Relaxed structures: ZrCrB

One point defect at a time was put into ZrCrB: Cr vacancy; Zr vacancy; B interstitial. The perfect cell has 24 atoms. Its lattice was held, and the atoms relaxed.

ZrCrB (P4/nmm), relaxed in OFR2 (VASP):
{"group": "P4/nmm", "origin": 2, "cell": {"a": 3.357, "c": 6.746}, "sites": [["B", "2c", 0.25, 0.25, 0.7769], ["Cr", "2a", 0.25, 0.75, 0], ["Zr", "2c", 0.25, 0.25, 0.3519]]}

A neutral Cr vacancy in ZrCrB (P4/nmm), 24-atom cell, relaxed in r2SCAN (our DFT code):
{"group": "I-4m2", "cell": {"a": 6.747, "c": 13.561}, "sites": [["B", "8i", 0, 0.2505, 0.6046], ["B", "8i", 0, 0.2638, 0.1146], ["Cr", "2b", 0, 0, 0.5], ["Cr", "4f", 0, 0.5, 0.0026], ["Cr", "8g", 0.2394, 0.2394, 0], ["Zr", "8i", 0, 0.2441, 0.3233], ["Zr", "8i", 0, 0.2464, 0.8296]]}

A neutral Cr vacancy in ZrCrB (P4/nmm), 24-atom cell, relaxed in PBEsol (our DFT code):
{"group": "I-4m2", "cell": {"a": 6.703, "c": 13.416}, "sites": [["B", "8i", 0, 0.2497, 0.6033], ["B", "8i", 0, 0.2626, 0.1168], ["Cr", "2b", 0, 0, 0.5], ["Cr", "4f", 0, 0.5, 0.0034], ["Cr", "8g", 0.2347, 0.2347, 0], ["Zr", "8i", 0, 0.2444, 0.3235], ["Zr", "8i", 0, 0.2488, 0.8286]]}

A neutral Cr vacancy in ZrCrB (P4/nmm), 24-atom cell, relaxed in OFR2 (VASP):
{"group": "I-4m2", "cell": {"a": 6.715, "c": 13.491}, "sites": [["B", "8i", 0, 0.2499, 0.6069], ["B", "8i", 0, 0.2628, 0.1149], ["Cr", "2b", 0, 0, 0.5], ["Cr", "4f", 0, 0.5, 0.0022], ["Cr", "8g", 0.2409, 0.2409, 0], ["Zr", "8i", 0, 0.2444, 0.323], ["Zr", "8i", 0, 0.2476, 0.8289]]}

A neutral Zr vacancy in ZrCrB (P4/nmm), 24-atom cell, spin-polarized, relaxed in r2SCAN (our DFT code):
{"group": "I4mm", "cell": {"a": 6.747, "c": 13.561}, "sites": [["B", "2a", 0, 0, 0.397], ["B", "2a", 0, 0, 0.8867], ["B", "4b", 0, 0.5, 0.3887], ["B", "8c", 0.2448, 0.2448, 0.609], ["Cr", "8d", 0, 0.2455, 0.0007], ["Cr", "8d", 0, 0.2513, 0.5003], ["Zr", "2a", 0, 0, 0.6776], ["Zr", "4b", 0, 0.5, 0.1736], ["Zr", "8c", 0.2462, 0.2462, 0.3245]]}

A neutral Zr vacancy in ZrCrB (P4/nmm), 24-atom cell, spin-polarized, relaxed in PBEsol (our DFT code):
{"group": "I4mm", "cell": {"a": 6.703, "c": 13.416}, "sites": [["B", "2a", 0, 0, 0.3984], ["B", "2a", 0, 0, 0.8843], ["B", "4b", 0, 0.5, 0.3876], ["B", "8c", 0.2457, 0.2457, 0.6103], ["Cr", "8d", 0, 0.2431, 0.0003], ["Cr", "8d", 0, 0.2527, 0.5006], ["Zr", "2a", 0, 0, 0.6772], ["Zr", "4b", 0, 0.5, 0.1739], ["Zr", "8c", 0.2456, 0.2456, 0.324]]}

A neutral B interstitial in ZrCrB (P4/nmm), 24-atom cell, relaxed in r2SCAN (our DFT code):
{"group": "I4mm", "cell": {"a": 6.747, "c": 13.561}, "sites": [["B", "2a", 0, 0, 0.3023], ["B", "2a", 0, 0, 0.4176], ["B", "2a", 0, 0, 0.8763], ["B", "4b", 0, 0.5, 0.3837], ["B", "8c", 0.2485, 0.2485, 0.6045], ["Cr", "8d", 0, 0.2463, 0.9904], ["Cr", "8d", 0, 0.2642, 0.4995], ["Zr", "2a", 0, 0, 0.1509], ["Zr", "2a", 0, 0, 0.6702], ["Zr", "4b", 0, 0.5, 0.1684], ["Zr", "8c", 0.2477, 0.2477, 0.3193]]}

A neutral B interstitial in ZrCrB (P4/nmm), 24-atom cell, relaxed in PBEsol (our DFT code):
{"group": "I4mm", "cell": {"a": 6.703, "c": 13.416}, "sites": [["B", "2a", 0, 0, 0.3032], ["B", "2a", 0, 0, 0.4198], ["B", "2a", 0, 0, 0.8743], ["B", "4b", 0, 0.5, 0.3822], ["B", "8c", 0.2483, 0.2483, 0.6054], ["Cr", "8d", 0, 0.2452, 0.99], ["Cr", "8d", 0, 0.2665, 0.4997], ["Zr", "2a", 0, 0, 0.1509], ["Zr", "2a", 0, 0, 0.6694], ["Zr", "4b", 0, 0.5, 0.169], ["Zr", "8c", 0.2474, 0.2474, 0.319]]}

A neutral B interstitial in ZrCrB (P4/nmm), 24-atom cell, relaxed in OFR2 (VASP):
{"group": "I4mm", "cell": {"a": 6.715, "c": 13.491}, "sites": [["B", "2a", 0, 0, 0.3027], ["B", "2a", 0, 0, 0.419], ["B", "2a", 0, 0, 0.8747], ["B", "4b", 0, 0.5, 0.3822], ["B", "8c", 0.2484, 0.2484, 0.6054], ["Cr", "8d", 0, 0.2458, 0.9902], ["Cr", "8d", 0, 0.2664, 0.4996], ["Zr", "2a", 0, 0, 0.1508], ["Zr", "2a", 0, 0, 0.6697], ["Zr", "4b", 0, 0.5, 0.1687], ["Zr", "8c", 0.2478, 0.2478, 0.3192]]}
